Relaxed structures: Pd2GeSi

Films of Pd2GeSi with (100) faces were cut to different thicknesses. Each has the bulk's composition, and bare surfaces. Indices refer to the conventional cell of the ordered crystal (P21). The in-plane lattice was held at the bulk's, and all atoms relaxed.

Pd2GeSi (P21), relaxed in PBEsol (VASP):
{"group": "P2_1", "cell": {"a": 4.951, "b": 4.705, "c": 5.155, "beta": 96.37}, "sites": [["Ge", "2a", 0.1425, 0.1382, 0.5769], ["Pd", "2a", 0.1719, 0.3722, 0.0497], ["Pd", "2a", 0.3844, 0.632, 0.6071], ["Si", "2a", 0.3378, 0.8575, 0.0563]]}

The (100) surface of Pd2GeSi (P21), 4.9 Å film, relaxed in PBEsol (VASP):
8
Lattice="4.7055 0 0 0 5.1533 0 0 0 16.5175" pbc="T T F"
Ge 4.053 2.209 6.585
Pd 2.99 5.017 6.958
Si 0.652 4.759 7.39
Pd 1.716 2.45 7.487
Pd 4.069 3.257 9.03
Si 3.004 0.947 9.127
Pd 0.637 0.69 9.559
Ge 1.701 3.498 9.932

The (100) surface of Pd2GeSi (P21), 14.8 Å film, relaxed in PBEsol (VASP):
24
Lattice="4.7055 0 0 0 5.1533 0 0 0 26.3609" pbc="T T F"
Ge 3.942 2.273 6.476
Pd 2.899 4.798 6.925
Si 0.56 5.037 7.341
Pd 1.664 2.174 7.582
Pd 4.106 3.23 8.929
Si 3.104 0.801 9.011
Pd 0.669 0.641 9.822
Ge 1.739 3.439 9.927
Pd 2.995 0.389 11.525
Ge 4.081 2.81 11.482
Si 0.706 0.479 12.354
Pd 1.768 2.765 12.634
Pd 4.121 4.048 13.727
Si 3.058 1.18 14.007
Pd 0.642 1.271 14.835
Ge 1.728 4.003 14.879
Ge 4.092 3.374 16.434
Pd 3.022 1.019 16.539
Si 0.751 0.858 17.35
Pd 1.753 3.583 17.431
Pd 4.017 4.639 18.778
Si 2.913 1.776 19.02
Pd 0.547 2.015 19.436
Ge 1.589 4.539 19.885
